Crystal record: Mg5S4Te (R-3m)

The starting structure is that of MgS (Fm-3m), with 1/5 of the S replaced by Te in one ordered arrangement.

How was it computed?
Structure relaxed by PBEsol in the program VASP. Relaxed separately: the machine-learned potential MACE-MPA-0.

Computing times, on virtual CPUs of a shared server
Method | k-points | One run
PBEsol (VASP) | 10×10×10 | 4.4 min on 1 CPU
MACE-MPA-0 | n/a | under 1 s on 1 CPU
One run is the wall time to compute the 10-atom cell from scratch, at fixed geometry with those k-points, plus any analysis of its bands, orbitals and charges, which differs between methods.

Spin-orbit coupling is left out of the properties listed below, though the crystal holds Te. The formation energy's elemental references include the S8 molecule.

Where are the atoms?
data_Mg5S4Te
_symmetry_space_group_name_H-M 'R-3m'
_symmetry_Int_Tables_number 166
_cell_length_a 3.767
_cell_length_b 3.767
_cell_length_c 46.235
_cell_angle_alpha 90
_cell_angle_beta 90
_cell_angle_gamma 120
loop_
_atom_site_label
_atom_site_fract_x
_atom_site_fract_y
_atom_site_fract_z
Mg1 0 0 0.2937
Mg2 0 0 0.1031
Mg3 0 0 0.5
S1 0 0 0.4045
S2 0 0 0.1985
Te1 0 0 0

What is known of its stability?
At 0 K, MACE-MPA-0 finds no imaginary vibration in a supercell of 40 atoms.

What does the calculation predict?
Property | Method and value
Band gap (eV) | PBEsol gives 0.07
Formation energy (eV/atom) | PBEsol gives −1.306, MACE-MPA-0 gives −1.260
Volume per atom (Å³) | PBEsol gives 18.94, MACE-MPA-0 gives 19.32
Bulk modulus (GPa) | MACE-MPA-0 gives 65